Computed properties of SbAl2B2As5 (R3m)

This crystal was modelled from InAl2B2As5 (R3m; itself made from AlAs by substitution) by replacing In by Sb.

VASP relaxed the cell in r2SCAN, with PBE PAW potentials (B, Al, As, Sb), a 520 eV cutoff, Gaussian smearing of 0.1 eV. A copy was also relaxed with PBEsol (VASP), the machine-learned potential PET-OMat-S and N12 (VASP).

Computing times, on virtual CPUs of a shared Intel Xeon server
Method | k-points | One run
r2SCAN (VASP) | 9×9×9 | 4.2 min on 4 CPUs
PBEsol (VASP) | 9×9×9 | 3.2 min on 2 CPUs
N12 (VASP) | 9×9×9 | 2.8 min on 2 CPUs
SCAN (VASP) | 9×9×9 | 16 min on 2 CPUs
HSE06 (VASP) | 5×5×5 | 22 min on 16 CPUs
PET-OMat-S | n/a | under 1 s on 1 CPU
One run is the wall time to compute the 10-atom cell from scratch, at fixed geometry with those k-points, plus any analysis of its bands, orbitals and charges, which differs between methods.

A machine-learned potential finds that this structure, once disturbed, distorts and gains at least 38 meV per atom. N12 is a nonseparable gradient functional of the Minnesota family, fitted to molecules and solids. The density of states is a broadened average over interpolated bands, and can be 20% or more from the value at the Fermi level itself.

Trigonal, R3m (No. 160, hexagonal axes), with a = 3.721 Å, c = 51.493 Å
B 3a (0, 0, 0.5976), 3a (0, 0, 0.8105)
Al 3a (0, 0, 0.9905), 3a (0, 0, 0.2036)
As 3a (0, 0, 0.6382), 3a (0, 0, 0.2516), 3a (0, 0, 0.8512), 3a (0, 0, 0.4650), 3a (0, 0, 0.0386)
Sb 3a (0, 0, 0.4031)

Formation energy (eV/atom): r2SCAN gives 0.061, PBEsol gives 0.151, PET-OMat-S gives 0.119, N12 gives 0.162
Volume per atom (Å³): r2SCAN gives 20.58, PBEsol gives 20.19, PET-OMat-S gives 20.98, N12 gives 19.83
Density of states at E_F (states/eV per atom): r2SCAN gives 0.38, PBEsol gives 0.41, N12 gives 0.40

It has no band gap in r2SCAN.

At 0 K, PET-OMat-S finds it unstable against strain. In r2SCAN it is unstable against its elements.